Monoclinic Ge7C from first principles

The starting structure is that of Ge (P6_3/mmc), with 1/8 of the Ge replaced by C in one ordered arrangement.

The geometry is from r2SCAN (VASP, 520 eV cutoff) under symmetry constraints. Values from the machine-learned potential SevenNet-0 follow a separate relaxation.

Computing times, on virtual CPUs of a shared AMD EPYC server
Method | k-points | One run
r2SCAN (VASP) | 6×11×6 | not given
r2SCAN (GPAW) | 6×11×6 | 3.4 min on 8 CPUs
mBEEF (VASP) | 6×11×6 | not given
HSE06 (VASP) | 6×10×6 | not given
SevenNet-0 | n/a | under 1 s on 1 CPU
One run is the wall time to compute the 8-atom cell from scratch, at fixed geometry with those k-points, plus any analysis of its bands, orbitals and charges, which differs between methods. HSE06 (VASP) takes its exact exchange from every second k-point along each axis.

The formation energy's elemental references include diamond-cubic C. The density of states is a broadened average over interpolated bands, and can be 20% or more from the value at the Fermi level itself.

Method | Formation energy (eV/atom) | Volume per atom (Å³) | Bulk modulus (GPa) | Density of states at E_F (states/eV per atom)
r2SCAN | 0.300 | 19.82 | n/a | 0.08
SevenNet-0 | 0.270 | 19.80 | 57 | n/a

It has no band gap in r2SCAN, and the states at the Fermi level are mainly Ge p. It has none in HSE06 either. The tight-binding model GFN1-xTB disagrees on the volume per atom, giving 21.26 Å³.

At 0 K, SevenNet-0 finds no imaginary vibration in a supercell of 64 atoms. In r2SCAN it is unstable against its elements.

The crystal is monoclinic (Pm). Its primitive cell in JSON:
{"lattice_angstrom": [[6.2913, 0.0, -0.0136], [0.0, 3.8038, 0.0], [-0.0143, 0.0, 6.626]], "species": ["C", "Ge", "Ge", "Ge", "Ge", "Ge", "Ge", "Ge"], "fractional": [[0.4393, 0.5, 0.6643], [0.9433, 0.0, 0.8167], [0.5462, 0.0, 0.7998], [0.116, 0.5, 0.6659], [0.9317, 0.5, 0.3475], [0.4316, 0.0, 0.1684], [0.5459, 0.5, 0.3747], [0.0461, 0.0, 0.1628]]}